Computed properties of Pd3Se4 (C2/m)

Pd3Se4 was derived from Pd3Te4 (C2/m) by replacing Te by Se.

Structure relaxed by r2SCAN in a DFT program. Relaxed separately: the hybrid HSE06, PBEsol and the machine-learned potential SevenNet-0.

Computing times, on virtual CPUs of a shared AMD EPYC server
Method | k-points | One run
r2SCAN | 8×8×8 | 82 s on 2 CPUs
PBEsol | 8×8×8 | 74 s on 1 CPU
r2SCAN+SOC | 8×8×8 | 3 min on 4 CPUs
HSE06 | 7×7×7 | 66 s on 8 CPUs
HISS | 7×7×7 | 90 s on 8 CPUs
SevenNet-0 | n/a | under 1 s on 1 CPU
One run is the wall time to compute the 7-atom cell from scratch, at fixed geometry with those k-points, plus any analysis of its bands, orbitals and charges, which differs between methods.

HSE06 tends to make a metal's bands too wide and its moments too large, so a GGA is often nearer to measurement. The density of states is a broadened average over interpolated bands, and can be 20% or more from the value at the Fermi level itself. The k-mesh alone can make changes of about 3% in the density of states, so its trend here is hardly resolved.

The crystal is monoclinic (C2/m). Its primitive cell in POSCAR format:
Pd3Se4
1.0
0 -3.8334 0
-6.424 1.9167 -0.2791
-3.0922 1.9167 -5.7388
Pd Se
3 4
Direct
0 0 0
0.7391 0.76 0.7181
0.2609 0.24 0.2819
0.883 0.2225 0.5436
0.117 0.7775 0.4564
0.6384 0.2943 0.9825
0.3616 0.7057 0.0175

At 0 K, SevenNet-0 finds it unstable against strain.

Property | Method and value
Formation energy (eV/atom) | r2SCAN gives −0.319, HSE06 gives −0.328, PBEsol gives −0.322, SevenNet-0 gives −0.308
Volume per atom (Å³) | r2SCAN gives 19.72, HSE06 gives 19.47, PBEsol gives 18.91, SevenNet-0 gives 19.68
Bulk modulus (GPa) | r2SCAN gives 80, PBEsol gives 94
Density of states within 0.4 eV of E_F (states/eV per atom) | r2SCAN gives 0.48, HSE06 gives 0.36, PBEsol gives 0.49
Shear modulus (GPa) | r2SCAN gives 24, PBEsol gives 26
Debye temperature from elasticity (K) | r2SCAN gives 220, PBEsol gives 228

It has no band gap in r2SCAN, and the states at the Fermi level are mainly Se p and Pd d. It has none in HSE06 or HISS either.